Crystal record: Y2Ga5N7 (R-3m)

This crystal was derived from Y2Sc5N7 (R-3m; itself made from ScN by substitution) by replacing Sc by Ga.

Method
VASP relaxed the cell in PBEsol, with PBE PAW potentials (N, Ga_d, Y_sv), a 520 eV cutoff, Gaussian smearing of 0.02 eV. That geometry also served for r2SCAN (VASP). A copy was also relaxed with the machine-learned potential PET-MAD-S 1.6.

Computing times, on virtual CPUs of a shared server
Method | k-points | One run
PBEsol (VASP) | 8×8×8 | 3.1 min on 8 CPUs
r2SCAN (VASP) | 8×8×8 | 34 min on 8 CPUs
PET-MAD-S 1.6 | n/a | 1.5 s on 1 CPU
One run is the wall time to compute the 14-atom cell from scratch, at fixed geometry with those k-points, plus any analysis of its bands, orbitals and charges, which differs between methods.

A machine-learned potential finds that this structure, once disturbed, distorts and gains at least 72 meV per atom. In PBEsol, the valence edge lies off the points of symmetry and was only roughly located, which at times puts the hole mass 10% or more off.

Structure
The crystal is trigonal (R-3m). Its primitive cell in POSCAR format:
Y2Ga5N7
1.0
-3.1537 0 0
1.5768 -2.7312 0
0 -1.8208 17.5707
N Ga Y
7 5 2
Direct
0.7885 0.5769 0.6346
0.5 0 0.5
0.2115 0.4231 0.3654
0.9324 0.8648 0.2028
0.6439 0.2878 0.0684
0.3561 0.7122 0.9316
0.0676 0.1352 0.7972
0.1438 0.2876 0.5686
0.8562 0.7124 0.4314
0.2877 0.5755 0.1368
0 0 0
0.7123 0.4245 0.8632
0.428 0.8561 0.7159
0.572 0.1439 0.2841

Stability
At 0 K, PET-MAD-S 1.6 finds it unstable, with imaginary vibration at the zone centre (down to 72i cm⁻¹).

Properties
Band gap (eV): PBEsol gives 0.88, r2SCAN gives 1.43
Formation energy (eV/atom): PBEsol gives −0.558, PET-MAD-S 1.6 gives −0.609
Volume per atom (Å³): PBEsol gives 10.81, PET-MAD-S 1.6 gives 10.82
Harmonic-mean electron mass (m_e): PBEsol gives 0.273
Harmonic-mean hole mass (m_e): PBEsol gives 0.71

In PBEsol the gap is indirect; the valence edge is mainly N p; the conduction edge is mainly Ga s and Y d.